Zn7S5Te2 (Cm)

The starting structure is that of ZnS (F-43m), with 2/7 of the S replaced by Te in one ordered arrangement.

r2SCAN: meta-GGA DFT (our DFT code), gave the structure
PBEsol: plane-wave DFT (our DFT code), relaxed for itself
SevenNet-0: machine-learned potential, relaxed for itself

Computing times, on virtual CPUs of a shared AMD EPYC server
Method | k-points | One run
r2SCAN (our DFT code) | 7×3×3 | 3 min on 1 CPU
r2SCAN (GPAW) | 7×3×3 | not given
PBEsol (our DFT code) | 7×3×3 | 2 min on 1 CPU
r2SCAN+rVV10 (VASP) | 7×3×3 | not given
HLE17 (VASP) | 7×3×3 | not given
HSE06 (our DFT code) | 4×2×2 | 2.8 min on 1 CPU
SevenNet-0 | n/a | under 1 s on 1 CPU
One run is the wall time to compute the 14-atom cell from scratch, at fixed geometry with those k-points, plus any analysis of its bands, orbitals and charges, which differs between methods. Semilocal runs correct the energies, forces and stresses of HSE06 (our DFT code) for a coarse k-mesh, and a single run's time leaves them out.

The formation energy's elemental references include the S8 molecule.

Formation energy (eV/atom): r2SCAN gives −0.826, PBEsol gives −0.664, SevenNet-0 gives −0.671
Bulk modulus (GPa): PBEsol gives 67, SevenNet-0 gives 60
Shear modulus (GPa): PBEsol gives 31, SevenNet-0 gives 21

Local-orbital rev-vdW-DF2 in the program CP2K has no result, as it failed a test of convergence.

At 0 K, PBEsol finds no imaginary vibration at the zone centre.

The crystal is monoclinic (Cm). Its primitive cell in POSCAR format:
Zn7S5Te2
1.0
0 -3.9647 0
-8.5668 1.9824 -0.0146
3.5919 0 -9.0104
S Zn Te
5 7 2
Direct
0.7221 0.4443 0.9078
0.8527 0.7054 0.3066
0.4326 0.8652 0.0501
0.5647 0.1294 0.4517
0.1419 0.2837 0.1776
0.0001 0.0001 0.0168
0.5907 0.1814 0.7097
0.1277 0.2554 0.409
0.7095 0.4191 0.1423
0.2925 0.585 0.8862
0.8567 0.7134 0.5472
0.4239 0.8478 0.2864
0.2789 0.5579 0.6076
0.0059 0.0119 0.7511